Ag2Ni3TaO8 (R-3m)

The starting structure is that of Li2V3NbO8 (R-3m), with V replaced by Ni, Nb replaced by Ta, and Li replaced by Ag.

VASP relaxed the atoms and the lattice in PBE+U, with PBE PAW potentials (O, Ni_pv, Ag, Ta_pv), a 520 eV cutoff, Gaussian smearing of 0.05 eV, U = 6.2 eV on Ni d and 5×5×5 k-points along the computed cell's own vectors. r2SCAN was run once at that geometry, with no U, from the same starting spins. The spins are collinear and spin–orbit coupling is left out, so no moment has an orbital part. An atom's moment is the part within a sphere round it, so the atoms' moments needn't add up to the cell's. In a test, such moments on V to Ni lay typically 0.2 to 0.4 μB from measured ordered moments. In a test, a search of spin orders like the one below ended with antiparallel spins for three in four known antiferromagnets, and with parallel ones for seven in eight ferromagnets.

Computing times, on virtual CPUs of a shared Intel Xeon server
Method | k-points | Work | Runs | Total CPU time
PBE+U (VASP) | 5×5×5 | 1 cell of 14 atoms, relaxed | 14 | 6.6 h
r2SCAN (VASP) | 5×5×5 | 1 cell of 14 atoms, fixed geometry | 1 | 22 min
A total includes any relaxation, mostly from another method's geometry, and further runs for band edges, spin states, other properties or references, whose cells and meshes can differ.

In a metal, r2SCAN tends to overstate moments. The PBE+U formation energy is against the pure elements, each relaxed by the same method but with no U on Ni. It includes the fitted corrections of Wang et al. (2021) that the Materials Project uses: −0.687 eV for each O and −2.541 eV for each Ni. In a test on known compounds, such values lay typically 0.05 eV per atom from measured enthalpies, and over 0.18 in one case of ten. It doesn't show whether the crystal is stable against other compounds.

The crystal is trigonal, R-3m (No. 166, hexagonal axes), with a = 6.269 Å, c = 15.047 Å. These and the sites are of the conventional cell, and the computed one has 14 atoms.

Element | Site | Position | Spin moment in PBE+U (μB) | Spin moment in r2SCAN (μB)
O | 6c | 0, 0, 0.2715 | −0.28 | −0.19
O | 18h | 0.1897, 0.3794, 0.0825 | −0.09 | −0.01
Ni | 9e | 0, 1/2, 0 | 1.67 | 1.32
Ag | 6c | 0, 0, 0.1310 | −0.39 | −0.29
Ta | 3b | 0, 0, 1/2 | 0.04 | 0.03

Property | Method and value
Net spin moment of the 14-atom cell | PBE+U gives 3.00 μB, r2SCAN gives 3.00 μB
Formation energy | PBE+U gives −1.399 eV/atom
Volume | PBE+U gives 12.20 Å³ per atom

In PBE+U the state given has antiparallel spins that don't cancel, and no gap or one of under 0.1 eV. Its spins started with sizes of 3 μB on Ni. The crystal was first relaxed from a start with parallel spins, and two other patterns of signs were then tried at that geometry. The first state is the one given. The nearest other had antiparallel spins that don't cancel, with a net moment of 0.55 μB for this cell, and lay 39 meV per atom of Ni above it. An order that wasn't tried may lie lower. The relaxation kept the symmetry of the atoms and their starting spins. Any distortions of under 0.02 Å were then averaged out.